Orthorhombic Sc3InO4Se2 from first principles

Sc3InO4Se2 was modelled from Bi3InO4Se2 (Amm2; itself made from Bi2O2Se by substitution) by replacing Bi by Sc.

How was it computed?
Structure relaxed by PBEsol in the program VASP. Relaxed separately: the machine-learned potential MACE-MPA-0.

Computing times, on virtual CPUs of a shared server
Method | k-points | One run
PBEsol (VASP) | 6×6×6 | 4.1 min on 2 CPUs
MACE-MPA-0 | n/a | under 1 s on 1 CPU
One run is the wall time to compute the 10-atom cell from scratch, at fixed geometry with those k-points, plus any analysis of its bands, orbitals and charges, which differs between methods.

A machine-learned potential finds that this structure, once disturbed, distorts and gains at least 99 meV per atom. The density of states is a broadened average over interpolated bands, and can be 20% or more from the value at the Fermi level itself.

Where are the atoms?
data_Sc3InO4Se2
_symmetry_space_group_name_H-M 'Amm2'
_symmetry_Int_Tables_number 38
_cell_length_a 5.133
_cell_length_b 5.129
_cell_length_c 11.34
_cell_angle_alpha 90
_cell_angle_beta 90
_cell_angle_gamma 90
loop_
_atom_site_label
_atom_site_fract_x
_atom_site_fract_y
_atom_site_fract_z
O1 0.2525 0.248 0.2528
Se1 0 0 0.0018
Se2 0.5 0 0.5011
In1 0 0 0.6429
Sc1 0 0 0.3375
Sc2 0.5 0 0.8391
Sc3 0.5 0 0.1663

What does the calculation predict?
Method | Formation energy (eV/atom) | Volume per atom (Å³) | Density of states at E_F (states/eV per atom)
PBEsol | −2.474 | 14.93 | 0.08
MACE-MPA-0 | −2.493 | 15.31 | n/a

It has no band gap in PBEsol, and the states at the Fermi level are mainly Se p.

What is known of its stability?
At 0 K, MACE-MPA-0 finds it unstable, with imaginary vibration at the zone centre (down to 51i cm⁻¹).